Relaxed structures: In3BN4

The amount of Ga in In3BN4 was varied, by putting it in place of one B atom in cells of 48 and 32 atoms. In each cell the atoms and the lattice relaxed.

In3BN4 (P63mc), relaxed in PBEsol:
{"group": "P6_3mc", "cell": {"a": 6.546, "c": 5.353}, "sites": [["B", "2b", "1/3", "2/3", 0.0059], ["In", "6c", 0.1739, 0.3477, 0.4987], ["N", "2b", "1/3", "2/3", 0.2952], ["N", "6c", 0.1975, 0.395, 0.9009]]}

In3BN4 (P63mc), relaxed in r2SCAN+D4:
{"group": "P6_3mc", "cell": {"a": 6.555, "c": 5.346}, "sites": [["B", "2b", "1/3", "2/3", 0.0068], ["In", "6c", 0.1739, 0.3477, 0.4982], ["N", "2b", "1/3", "2/3", 0.296], ["N", "6c", 0.1969, 0.3938, 0.9009]]}

Ga substituting for B in In3BN4 (P63mc), 16.7% Ga, relaxed in HSE06:
{"group": "R3", "cell": {"a": 11.446, "c": 16.114}, "sites": [["B", "3a", 0, 0, 0.4982], ["B", "3a", 0, 0, 0.8299], ["B", "9b", 0, 0.6673, 0.9982], ["Ga", "3a", 0, 0, 0.1686], ["In", "9b", 0.0011, 0.1629, 0.9966], ["In", "9b", 0.0074, 0.512, 0.4989], ["In", "9b", 0.1588, 0.8251, 0.5011], ["In", "9b", 0.159, 0.0008, 0.667], ["In", "9b", 0.1616, 0.821, 0.1685], ["In", "9b", 0.1631, 0, 0.3384], ["N", "3a", 0, 0, 0.0525], ["N", "3a", 0, 0, 0.4001], ["N", "3a", 0, 0, 0.733], ["N", "9b", 0.0001, 0.5286, 0.3652], ["N", "9b", 0.0002, 0.6654, 0.5682], ["N", "9b", 0.0015, 0.532, 0.7015], ["N", "9b", 0.0028, 0.1362, 0.5326], ["N", "9b", 0.1361, 0.801, 0.3673], ["N", "9b", 0.1368, 0.0022, 0.8635], ["N", "9b", 0.1631, 0.0005, 0.2056]]}

Ga substituting for B in In3BN4 (P63mc), 16.7% Ga, relaxed in PBEsol:
{"group": "R3", "cell": {"a": 11.438, "c": 16.168}, "sites": [["B", "3a", 0, 0, 0.4983], ["B", "3a", 0, 0, 0.8301], ["B", "9b", 0.0006, 0.6667, 0.665], ["Ga", "3a", 0, 0, 0.1686], ["In", "9b", 0.0001, 0.1634, 0.3383], ["In", "9b", 0.0011, 0.1634, 0.9964], ["In", "9b", 0.0075, 0.5121, 0.4986], ["In", "9b", 0.1592, 0.8254, 0.5008], ["In", "9b", 0.1592, 0.0008, 0.6667], ["In", "9b", 0.1616, 0.8208, 0.1682], ["N", "3a", 0, 0, 0.0528], ["N", "3a", 0, 0, 0.4007], ["N", "3a", 0, 0, 0.7336], ["N", "9b", 0.0001, 0.5296, 0.3652], ["N", "9b", 0.0003, 0.6655, 0.5687], ["N", "9b", 0.0015, 0.533, 0.7015], ["N", "9b", 0.0027, 0.1354, 0.5326], ["N", "9b", 0.1351, 0.8, 0.3673], ["N", "9b", 0.1359, 0.0021, 0.8636], ["N", "9b", 0.1629, 0.0005, 0.2056]]}

Ga substituting for B in In3BN4 (P63mc), 16.7% Ga, relaxed in r2SCAN:
{"group": "R3", "cell": {"a": 11.479, "c": 16.179}, "sites": [["B", "3a", 0, 0, 0.498], ["B", "3a", 0, 0, 0.8297], ["B", "9b", 0.0001, 0.6673, 0.998], ["Ga", "3a", 0, 0, 0.1685], ["In", "9b", 0, 0.1633, 0.3384], ["In", "9b", 0.0012, 0.1632, 0.9966], ["In", "9b", 0.0073, 0.5119, 0.4988], ["In", "9b", 0.159, 0.8253, 0.5011], ["In", "9b", 0.1592, 0.0008, 0.667], ["In", "9b", 0.1616, 0.821, 0.1684], ["N", "3a", 0, 0, 0.0528], ["N", "3a", 0, 0, 0.4004], ["N", "3a", 0, 0, 0.7333], ["N", "9b", 0.0001, 0.529, 0.3652], ["N", "9b", 0.0003, 0.6654, 0.5684], ["N", "9b", 0.0015, 0.5325, 0.7015], ["N", "9b", 0.0027, 0.1358, 0.5326], ["N", "9b", 0.1356, 0.8006, 0.3673], ["N", "9b", 0.1364, 0.0021, 0.8636], ["N", "9b", 0.1625, 0.0005, 0.2055]]}

Ga substituting for B in In3BN4 (P63mc), 16.7% Ga, relaxed in r2SCAN+D4:
{"group": "R3", "cell": {"a": 11.449, "c": 16.144}, "sites": [["B", "3a", 0, 0, 0.4981], ["B", "3a", 0, 0, 0.8298], ["B", "9b", 0.0001, 0.6673, 0.998], ["Ga", "3a", 0, 0, 0.1686], ["In", "9b", 0, 0.1633, 0.3384], ["In", "9b", 0.0012, 0.1633, 0.9966], ["In", "9b", 0.0073, 0.5119, 0.4987], ["In", "9b", 0.1591, 0.8254, 0.5011], ["In", "9b", 0.1593, 0.0009, 0.6669], ["In", "9b", 0.1616, 0.821, 0.1684], ["N", "3a", 0, 0, 0.0529], ["N", "3a", 0, 0, 0.4004], ["N", "3a", 0, 0, 0.7333], ["N", "9b", 0.0001, 0.5289, 0.3652], ["N", "9b", 0.0003, 0.6654, 0.5684], ["N", "9b", 0.0015, 0.5324, 0.7015], ["N", "9b", 0.0027, 0.1359, 0.5326], ["N", "9b", 0.1357, 0.8006, 0.3673], ["N", "9b", 0.1365, 0.0021, 0.8636], ["N", "9b", 0.1626, 0.0005, 0.2055]]}

Ga substituting for B in In3BN4 (P63mc), 25% Ga, relaxed in HSE06:
{"group": "P3m1", "cell": {"a": 6.644, "c": 10.78}, "sites": [["B", "1a", 0, 0, 0.757], ["B", "1c", "2/3", "1/3", 0.0015], ["B", "1c", "2/3", "1/3", 0.5034], ["Ga", "1a", 0, 0, 0.2477], ["In", "3d", 0.162, 0.324, 0.5062], ["In", "3d", 0.1627, 0.3255, 0.9918], ["In", "3d", 0.5082, 0.0165, 0.2488], ["In", "3d", 0.5093, 0.0186, 0.7492], ["N", "1a", 0, 0, 0.4227], ["N", "1a", 0, 0, 0.901], ["N", "1c", "2/3", "1/3", 0.1476], ["N", "1c", "2/3", "1/3", 0.6473], ["N", "3d", 0.1377, 0.2753, 0.706], ["N", "3d", 0.158, 0.316, 0.1903], ["N", "3d", 0.5298, 0.0596, 0.4507], ["N", "3d", 0.5315, 0.063, 0.9476]]}

Ga substituting for B in In3BN4 (P63mc), 25% Ga, relaxed in PBEsol:
{"group": "P3m1", "cell": {"a": 6.638, "c": 10.815}, "sites": [["B", "1a", 0, 0, 0.7566], ["B", "1c", "2/3", "1/3", 0.0012], ["B", "1c", "2/3", "1/3", 0.5031], ["Ga", "1a", 0, 0, 0.2476], ["In", "3d", 0.1624, 0.3248, 0.5065], ["In", "3d", 0.163, 0.3261, 0.9921], ["In", "3d", 0.5084, 0.0169, 0.2495], ["In", "3d", 0.5091, 0.0181, 0.7495], ["N", "1a", 0, 0, 0.4221], ["N", "1a", 0, 0, 0.9003], ["N", "1c", "2/3", "1/3", 0.1467], ["N", "1c", "2/3", "1/3", 0.6466], ["N", "3d", 0.1366, 0.2732, 0.7059], ["N", "3d", 0.1579, 0.3158, 0.1901], ["N", "3d", 0.5309, 0.0618, 0.4508], ["N", "3d", 0.5325, 0.0649, 0.9477]]}

Ga substituting for B in In3BN4 (P63mc), 25% Ga, relaxed in r2SCAN:
{"group": "P3m1", "cell": {"a": 6.662, "c": 10.823}, "sites": [["B", "1a", 0, 0, 0.7573], ["B", "1c", "2/3", "1/3", 0.0018], ["B", "1c", "2/3", "1/3", 0.5037], ["Ga", "1a", 0, 0, 0.2477], ["In", "3d", 0.1622, 0.3244, 0.5061], ["In", "3d", 0.1629, 0.3259, 0.9919], ["In", "3d", 0.5083, 0.0166, 0.249], ["In", "3d", 0.5091, 0.0182, 0.7492], ["N", "1a", 0, 0, 0.4221], ["N", "1a", 0, 0, 0.9007], ["N", "1c", "2/3", "1/3", 0.1471], ["N", "1c", "2/3", "1/3", 0.6469], ["N", "3d", 0.1372, 0.2744, 0.7059], ["N", "3d", 0.1576, 0.3152, 0.1903], ["N", "3d", 0.5303, 0.0606, 0.4507], ["N", "3d", 0.5319, 0.0639, 0.9477]]}

Ga substituting for B in In3BN4 (P63mc), 25% Ga, relaxed in r2SCAN+D4:
{"group": "P3m1", "cell": {"a": 6.644, "c": 10.798}, "sites": [["B", "1a", 0, 0, 0.7572], ["B", "1c", "2/3", "1/3", 0.0017], ["B", "1c", "2/3", "1/3", 0.5036], ["Ga", "1a", 0, 0, 0.2476], ["In", "3d", 0.1623, 0.3245, 0.5061], ["In", "3d", 0.163, 0.326, 0.992], ["In", "3d", 0.5083, 0.0166, 0.2491], ["In", "3d", 0.509, 0.0181, 0.7493], ["N", "1a", 0, 0, 0.422], ["N", "1a", 0, 0, 0.9007], ["N", "1c", "2/3", "1/3", 0.1472], ["N", "1c", "2/3", "1/3", 0.647], ["N", "3d", 0.1373, 0.2746, 0.7059], ["N", "3d", 0.1577, 0.3153, 0.1903], ["N", "3d", 0.5302, 0.0603, 0.4507], ["N", "3d", 0.5319, 0.0637, 0.9477]]}
